Relaxed structures: Fe2Co3Ni3

The amount of Pt in Fe2Co3Ni3 was varied, by putting it in place of one Co atom (next to 2 Co, 4 Fe and 6 Ni) in cells of 32 and 16 atoms. In each cell the atoms and the lattice relaxed.

Pt substituting for Co (next to 2 Co, 4 Fe and 6 Ni) in Fe2Co3Ni3 (Pmmm), 8.33% Pt, spin-polarized, relaxed in PBEsol:
{"group": "Fmm2", "cell": {"a": 7.039, "b": 14.021, "c": 13.963}, "sites": [["Co", "4a", 0, 0, 0.2511], ["Co", "4a", 0, 0, 0.5], ["Co", "4a", 0, 0, 0.9983], ["Co", "8b", 0.25, 0.25, 0.3755], ["Co", "8c", 0, 0.2497, 0.7508], ["Co", "8c", 0, 0.25, 0.4993], ["Co", "8d", 0.2434, 0, 0.3775], ["Fe", "8c", 0, 0.1255, 0.1243], ["Fe", "8c", 0, 0.1257, 0.3756], ["Fe", "8c", 0, 0.1279, 0.622], ["Fe", "8c", 0, 0.1282, 0.8777], ["Ni", "8b", 0.25, 0.25, 0.1247], ["Ni", "8d", 0.2437, 0, 0.1227], ["Ni", "16e", 0.2452, 0.127, 0.2491], ["Ni", "16e", 0.2499, 0.1255, 0.001], ["Pt", "4a", 0, 0, 0.75]]}

Pt substituting for Co (next to 2 Co, 4 Fe and 6 Ni) in Fe2Co3Ni3 (Pmmm), 16.7% Pt, spin-polarized, relaxed in PBEsol:
16
Lattice="-3.5448 3.5312 0 3.5448 3.5312 0 0 3.5312 -6.9943" pbc="T T T"
Co 0 8.828 -5.256
Pt 0 5.297 -5.249
Ni -1.772 7.062 -5.234
Ni 1.772 7.062 -5.234
Ni -1.807 5.297 -3.461
Ni 1.807 5.297 -3.461
Fe 0 3.484 -3.45
Fe 0 7.11 -3.45
Ni -1.772 3.531 -1.762
Ni 1.772 3.531 -1.762
Co 0 5.297 -1.765
Co 0 1.766 -1.715
Fe 0 3.588 -0.044
Co -1.738 5.297 -0.039
Co 1.738 5.297 -0.039
Fe 0 7.005 -0.044
